Relaxed structures: In4GaAs5

One point defect at a time was put into In4GaAs5: As vacancy (site 2 of 5); In vacancy (site 2 of 4). The perfect cell has 30 atoms. Its lattice was held, and the atoms relaxed.

A neutral As vacancy (site 2 of 5) in In4GaAs5 (Cm), 30-atom cell, relaxed in PBEsol (VASP):
29
Lattice="-6.3775 3.682 0 6.3775 3.682 0 -2.1258 -1.2273 -17.3462" pbc="T T T"
As -2.13 -1.188 -17.292
As -4.22 2.432 -17.292
As 0.067 2.493 -17.317
Ga -4.239 2.415 -14.804
Ga 0.044 2.48 -14.819
Ga 4.224 2.485 -14.804
As -2.098 1.243 -14.052
As -4.242 4.89 -14.075
As -0.012 4.927 -14.075
In -2.105 1.24 -11.369
In -4.245 4.904 -11.4
In -0.001 4.918 -11.4
As 2.125 3.681 -10.469
As -6.358 3.679 -10.426
As -2.119 3.7 -10.426
In -0.005 0.021 -7.755
In -2.11 3.667 -7.755
In 2.115 3.676 -7.806
As -4.233 2.43 -6.837
As -0.011 2.448 -6.77
As 4.24 2.483 -6.837
In -4.036 2.223 -4.159
In 4.159 2.757 -4.159
In -0.334 2.262 -4.07
As -4.273 4.847 -3.455
As -0.064 4.922 -3.455
In -2.082 1.252 -1.065
In -4.218 4.919 -0.835
In 0.025 4.933 -0.835

A neutral In vacancy (site 2 of 4) in In4GaAs5 (Cm), 30-atom cell, spin-polarized, relaxed in PBEsol (VASP):
29
Lattice="-6.3775 3.682 0 6.3775 3.682 0 -2.1258 -1.2273 -17.3462" pbc="T T T"
As -2.11 -1.218 -17.275
As -4.248 2.448 -17.279
As -0.003 2.461 -17.279
Ga -4.253 2.445 -14.804
Ga -0.009 2.459 -14.804
Ga 4.26 2.459 -14.798
As 2.122 1.225 -14.064
As -2.128 1.231 -14.041
As 0.002 4.906 -14.041
In -2.13 1.228 -11.369
In 2.119 1.223 -11.387
In -0.001 4.905 -11.369
As -0.011 -0.007 -10.409
As -2.134 3.691 -10.409
As 2.13 3.67 -10.409
In -0.09 -0.052 -7.725
In 2.21 3.629 -7.723
In -2.13 3.781 -7.723
As -4.256 2.453 -6.873
As -0.004 2.451 -6.873
As 4.249 2.453 -6.522
In -4.246 2.455 -4.156
In 0.003 2.46 -4.156
As 2.448 1.413 -3.558
As -2.123 0.864 -3.549
As -0.313 5.094 -3.549
In -2.119 1.216 -0.916
In 2.145 1.238 -0.923
In -0.007 4.921 -0.916
